Magnetic moments of LuFe3B4O12 (R32)

The starting structure is that of ErAl3B4O12 (R32), with Al replaced by Fe, and Er replaced by Lu. With the Lu_3 pseudopotential, Lu's bonds to O and F come out up to about 1% shorter than in all-electron runs with the same functional, and volumes up to 4% smaller.

Method
VASP relaxed the atoms and the lattice in PBE+U, with PBE PAW potentials (B, O, Fe_pv, Lu_3), a 520 eV cutoff, Gaussian smearing of 0.05 eV, U = 5.3 eV on Fe d and 4×4×4 k-points along the computed cell's own vectors. r2SCAN was run once at that geometry, with no U, from the same starting spins. The spins are collinear and spin–orbit coupling is left out, so no moment has an orbital part. An atom's moment is the part within a sphere round it, so the atoms' moments needn't add up to the cell's. In a test, such moments on V to Ni lay typically 0.2 to 0.4 μB from measured ordered moments. In a test, a search of spin orders like the one below ended with antiparallel spins for three in four known antiferromagnets, and with parallel ones for seven in eight ferromagnets.

Computing times, on virtual CPUs of a shared Intel Xeon server
Method | k-points | Work | Runs | Total CPU time
PBE+U (VASP) | 4×4×4 | 1 cell of 20 atoms, relaxed | 5 | 55 min
r2SCAN (VASP) | 4×4×4 | 1 cell of 20 atoms, fixed geometry | 1 | 40 min
A total includes any relaxation, mostly from another method's geometry, and further runs for band edges, spin states, other properties or references, whose cells and meshes can differ.

The PBE+U formation energy is against the pure elements, each relaxed by the same method but with no U on Fe. It includes the fitted corrections of Wang et al. (2021) that the Materials Project uses: −0.687 eV for each O and −2.256 eV for each Fe. In a test on known compounds, such values lay typically 0.05 eV per atom from measured enthalpies, and over 0.18 in one case of ten. It doesn't show whether the crystal is stable against other compounds.

Results
Property | Method and value
Net spin moment of the 20-atom cell | PBE+U gives 5.00 μB, r2SCAN gives 5.00 μB
Formation energy | PBE+U gives −2.581 eV/atom
Volume | PBE+U gives 10.11 Å³ per atom

In PBE+U the state given has antiparallel spins that don't cancel, and a gap at the computed k-points. Its spins started with sizes of 5 μB on Fe. The crystal was first relaxed from a start with parallel spins, and one other pattern of signs was then tried at that geometry. That lay 18 meV per atom of Fe below the first state, so it was relaxed in its turn and is the one given. The first had parallel spins, with a net moment of 15.00 μB for this cell. An order that wasn't tried may lie lower. The relaxation kept the symmetry of the atoms and their starting spins. Any distortions of under 0.02 Å were then averaged out.

Structure
The crystal is trigonal (R32). Its 20-atom cell in JSON:
{"lattice_angstrom": [[4.7939, 2.7678, 2.5395], [-4.7939, 2.7678, 2.5395], [0.0, -5.5355, 2.5395]], "species": ["B", "B", "B", "B", "O", "O", "O", "O", "O", "O", "O", "O", "O", "O", "O", "O", "Fe", "Fe", "Fe", "Lu"], "fractional": [[0.5, 0.5, 0.5], [0.0491, 0.9509, 0.5], [0.9509, 0.5, 0.0491], [0.5, 0.0491, 0.9509], [0.644, 0.356, 0.5], [0.356, 0.5, 0.644], [0.5, 0.644, 0.356], [0.9054, 0.0946, 0.5], [0.0946, 0.5, 0.9054], [0.5, 0.9054, 0.0946], [0.0291, 0.8002, 0.6378], [0.8002, 0.6378, 0.0291], [0.6378, 0.0291, 0.8002], [0.1998, 0.9709, 0.3622], [0.3622, 0.1998, 0.9709], [0.9709, 0.3622, 0.1998], [0.452, 0.548, 0.0], [0.548, 0.0, 0.452], [0.0, 0.452, 0.548], [0.0, 0.0, 0.0]]}

Spin moments in μB, in the same order of atoms:
PBE+U: 0.01 0.00 0.00 0.02 0.00 0.00 0.15 0.00 0.00 0.14 −0.07 0.08 0.08 0.08 0.08 −0.07 4.36 4.36 −4.35 0.01
r2SCAN: 0.01 0.00 0.00 0.02 0.01 0.01 0.19 0.00 0.00 0.18 −0.09 0.10 0.10 0.10 0.10 −0.09 4.20 4.20 −4.19 0.01